Computed properties of Sc2TiMnAu8 (I4/mmm)

Sc2TiMnAu8 was derived from ScMnAu4 (P4/mmm) by replacing 50% of the Mn by Fe in an ordered pattern, then replacing Fe by Ti.

How was it computed?
Structure relaxed by r2SCAN in our DFT code. Also run on that structure: optB86b-vdW+SOC (VASP). Relaxed separately: PBEsol (our DFT code).

Computing times, on virtual CPUs of a shared AMD EPYC server
Method | k-points | One run
r2SCAN (our DFT code) | 7×7×7 | 96 s on 2 CPUs
PBEsol (our DFT code) | 7×7×7 | 98 s on 1 CPU
optB86b-vdW+SOC (VASP) | 7×7×7 | not given
v2-sregTM (VASP) | 7×7×7 | not given
r2SCAN+rVV10 (our DFT code) | 7×7×7 | 58 s on 2 CPUs
PBEsol+DMFT (w2dynamics) | 8×8×8 | not given
One run is the wall time to compute the 12-atom cell from scratch, at fixed geometry with those k-points, plus any analysis of its bands, orbitals and charges, which differs between methods. DMFT's k-points and times are for primitive cells, which can have fewer atoms, and one run covers its bands and all the iterations of its loop.

The formation energy's elemental references include antiferromagnetic fcc Mn. The density of states is a broadened average over interpolated bands, and can be 20% or more from the value at the Fermi level itself. Bulk Sc2TiMnAu8 was computed with parallel spins. At its relaxed geometry under PBEsol, the lower of two antiparallel starts ends within 15 meV per magnetic atom, so the true order is left open.

Where are the atoms?
{"space_group": "I4/mmm (No. 139)", "abc_angstrom": [4.942, 4.942, 17.291], "angles": [90, 90, 90], "sites": [["Sc", "4d", 0, 0.5, 0.25], ["Ti", "2b", 0, 0, 0.5], ["Mn", "2a", 0, 0, 0], ["Au", "8g", 0, 0.5, 0.0798], ["Au", "4e", 0, 0, 0.3353], ["Au", "4e", 0, 0, 0.168]]}

What is known of its stability?
At 0 K, r2SCAN finds no imaginary vibration at the zone centre.

What does the calculation predict?
Formation energy (eV/atom): r2SCAN gives −0.644, PBEsol gives −0.560
Spin moment per atom (μB): r2SCAN gives 0.38, PBEsol gives 0.35, optB86b-vdW+SOC gives 0.36
Volume per atom (Å³): r2SCAN gives 17.59, PBEsol gives 17.07
Bulk modulus (GPa): PBEsol gives 150
Density of states within 0.4 eV of E_F (states/eV per atom): r2SCAN gives 0.34, PBEsol gives 0.38, optB86b-vdW+SOC gives 0.39
Shear modulus (GPa): PBEsol gives 46

It has no band gap in r2SCAN. Dynamical mean-field theory (PBEsol+DMFT in w2dynamics; U = 6 eV and J = 0.76 eV on Mn d; U = 3.7 eV and J = 0.57 eV on Ti d) describes the paramagnet at 600 K. Such results depend on U and J. The paramagnet is a metal whose carriers scatter off the localised d electrons of Mn, so no mass enhancement is given. It has unscreened d moments of up to 4.0 μB.